Computed properties of Al3AsSb2 (P-4m2)

The starting structure is that of AlSb (F-43m), with 1/3 of the Sb replaced by As in one ordered arrangement.

Structure relaxed by PBE in the program VASP. Also run on that structure: the hybrid HSE06@PBE (GPAW) and TPSS (VASP). Relaxed separately: the machine-learned potential PET-OMat-S.

Computing times, on virtual CPUs of a shared server
Method | k-points | One run
PBE (VASP) | 6×6×2 | not given
TPSS (VASP) | 6×6×2 | not given
HSE06@PBE (GPAW) | 3×3×1 | 85 s on 2 CPUs
PET-OMat-S | n/a | under 1 s on 1 CPU
One run is the wall time to compute the 12-atom cell from scratch, at fixed geometry with those k-points, plus any analysis of its bands, orbitals and charges, which differs between methods.

data_Al3AsSb2
_symmetry_space_group_name_H-M 'P-4m2'
_symmetry_Int_Tables_number 115
_cell_length_a 4.293
_cell_length_b 4.293
_cell_length_c 18.168
_cell_angle_alpha 90
_cell_angle_beta 90
_cell_angle_gamma 90
loop_
_atom_site_label
_atom_site_fract_x
_atom_site_fract_y
_atom_site_fract_z
Al1 0.5 0 0.2627
Al2 0 0.5 0.0877
Al3 0 0.5 0.4127
As1 0 0 0.3376
Sb1 0.5 0.5 0.1752
Sb2 0 0 0
Sb3 0.5 0.5 0.5

Band gap (eV): PBE gives 0.75, HSE06@PBE gives 1.38, TPSS gives 0.88
Formation energy (eV/atom): PBE gives −0.244, PET-OMat-S gives −0.233
Volume per atom (Å³): PBE gives 27.90, PET-OMat-S gives 27.88
Bulk modulus (GPa): PBE gives 54, PET-OMat-S gives 54
Harmonic-mean electron mass (m_e): PBE gives 0.114
Harmonic-mean hole mass (m_e): PBE gives 0.17
Shear modulus (GPa): PBE gives 32, PET-OMat-S gives 31
Highest TO phonon at Γ (cm⁻¹): PBE gives 342, PET-OMat-S gives 345

In PBE the gap is direct; the valence edge is mainly Sb p; the conduction edge is mainly Al s and As s.

At 0 K, PBE finds no imaginary vibration at the zone centre.